Relaxed structures: SnMoTe4

Hydrostatic pressure was applied to SnMoTe4. The atoms and the lattice relaxed at each pressure.

SnMoTe4 (P21/m), unstable to distortion according to a learned potential, relaxed in r2SCAN+rVV10 (VASP):
{"group": "P2_1/m", "cell": {"a": 6.769, "b": 3.822, "c": 13.54, "beta": 99.94}, "sites": [["Mo", "2e", 0.1829, 0.25, 0.0052], ["Sn", "2e", 0.2478, 0.75, 0.4914], ["Te", "2e", 0.0175, 0.25, 0.3586], ["Te", "2e", 0.1372, 0.75, 0.1434], ["Te", "2e", 0.3865, 0.75, 0.9019], ["Te", "2e", 0.4526, 0.25, 0.6368]]}

SnMoTe4 (P21/m), at 1 GPa, relaxed in PBE+D3(BJ) (our DFT code):
{"group": "P2_1/m", "cell": {"a": 6.692, "b": 3.697, "c": 12.959, "beta": 100.68}, "sites": [["Mo", "2e", 0.1863, 0.25, 0.0055], ["Sn", "2e", 0.246, 0.75, 0.4832], ["Te", "2e", 0.0095, 0.75, 0.657], ["Te", "2e", 0.1397, 0.75, 0.152], ["Te", "2e", 0.3902, 0.75, 0.8956], ["Te", "2e", 0.4513, 0.25, 0.6489]]}

SnMoTe4 (P21/m), at 2 GPa, relaxed in PBE+D3(BJ) (our DFT code):
{"group": "P2_1/m", "cell": {"a": 6.669, "b": 3.665, "c": 12.868, "beta": 100.61}, "sites": [["Mo", "2e", 0.1866, 0.25, 0.0053], ["Sn", "2e", 0.2463, 0.75, 0.4829], ["Te", "2e", 0.0114, 0.75, 0.6584], ["Te", "2e", 0.1397, 0.75, 0.1532], ["Te", "2e", 0.3912, 0.75, 0.8945], ["Te", "2e", 0.4523, 0.25, 0.6509]]}

SnMoTe4 (P21/m), at 3 GPa, relaxed in PBE+D3(BJ) (our DFT code):
{"group": "P2_1/m", "cell": {"a": 6.632, "b": 3.61, "c": 12.901, "beta": 100.54}, "sites": [["Mo", "2e", 0.1869, 0.25, 0.0051], ["Sn", "2e", 0.2455, 0.75, 0.4821], ["Te", "2e", 0.0163, 0.75, 0.6606], ["Te", "2e", 0.1396, 0.75, 0.1537], ["Te", "2e", 0.3921, 0.75, 0.8935], ["Te", "2e", 0.4548, 0.25, 0.6533]]}

SnMoTe4 (P21/m), at 4 GPa, relaxed in PBE+D3(BJ) (our DFT code) (doubtful):
{"group": "P2_1/m", "cell": {"a": 6.328, "b": 3.412, "c": 13.851, "beta": 96.97}, "sites": [["Mo", "2e", 0.1833, 0.25, 0.009], ["Sn", "2e", 0.2873, 0.75, 0.4918], ["Te", "2e", 0.0019, 0.25, 0.3555], ["Te", "2e", 0.1115, 0.75, 0.1499], ["Te", "2e", 0.402, 0.75, 0.8975], ["Te", "2e", 0.4541, 0.25, 0.6952]]}

SnMoTe4 (P21/m), at 4 GPa, relaxed in r2SCAN+rVV10 (VASP):
{"group": "P2_1/m", "cell": {"a": 6.4, "b": 3.388, "c": 14.399, "beta": 93.18}, "sites": [["Mo", "2e", 0.1792, 0.25, 0.0081], ["Sn", "2e", 0.2974, 0.75, 0.5345], ["Te", "2e", 0.0872, 0.75, 0.144], ["Te", "2e", 0.0939, 0.25, 0.3769], ["Te", "2e", 0.4182, 0.75, 0.9037], ["Te", "2e", 0.428, 0.25, 0.7045]]}
